Trigonal Zr2Ti2NbWN6 from first principles

Zr2Ti2NbWN6 was derived from ZrTiMoN3 (P3m1; itself made from TiN by substitution) by replacing Mo by Nb, then making a 1 + 1 superlattice of Nb and W (0001) planes.

Method
The DFT code relaxed the cell in PBEsol, with the DFT code's soft PAW datasets, plane waves to 420 eV, Gaussian smearing of 0.1 eV. A copy was also relaxed with the machine-learned potential PET-MAD-S 1.6 and r2SCAN.

Computing times, on virtual CPUs of a shared Intel Xeon (Granite Rapids) server
Method | k-points | One run
PBEsol | 13×13×2 | 1.8 min on 1 CPU
r2SCAN | 13×13×2 | 71 s on 1 CPU
PET-MAD-S 1.6 | n/a | under 1 s on 1 CPU
One run is the wall time to compute the 12-atom cell from scratch, at fixed geometry with those k-points, plus any analysis of its bands, orbitals and charges, which differs between methods.

A machine-learned potential finds that this structure, once disturbed, distorts and gains at least 16 meV per atom. The density of states is a broadened average over interpolated bands, and can be 20% or more from the value at the Fermi level itself.

Structure
Trigonal, P3m1 (No. 156), with a = 3.083 Å, c = 15.175 Å
N 1b (1/3, 2/3, 0.4152), 1b (1/3, 2/3, 0.9107), 1a (0, 0, 0.2606), 1a (0, 0, 0.7561), 1c (2/3, 1/3, 0.0801), 1c (2/3, 1/3, 0.5760)
Ti 1c (2/3, 1/3, 0.3370), 1c (2/3, 1/3, 0.8349)
Zr 1b (1/3, 2/3, 0.1698), 1b (1/3, 2/3, 0.6672)
W 1a (0, 0, 0.4965)
Nb 1a (0, 0, 0.9958)

Properties
Formation energy (eV/atom): PBEsol gives −1.465, PET-MAD-S 1.6 gives −1.457, r2SCAN gives −1.436
Volume per atom (Å³): PBEsol gives 10.41, PET-MAD-S 1.6 gives 10.72, r2SCAN gives 10.62
Bulk modulus (GPa): PET-MAD-S 1.6 gives 231
Density of states within 0.4 eV of E_F (states/eV per atom): PBEsol gives 0.43, r2SCAN gives 0.43

It has no band gap in PBEsol.

Stability
At 0 K, PET-MAD-S 1.6 finds it unstable, with imaginary vibration in a supercell of 48 atoms (down to 186i cm⁻¹).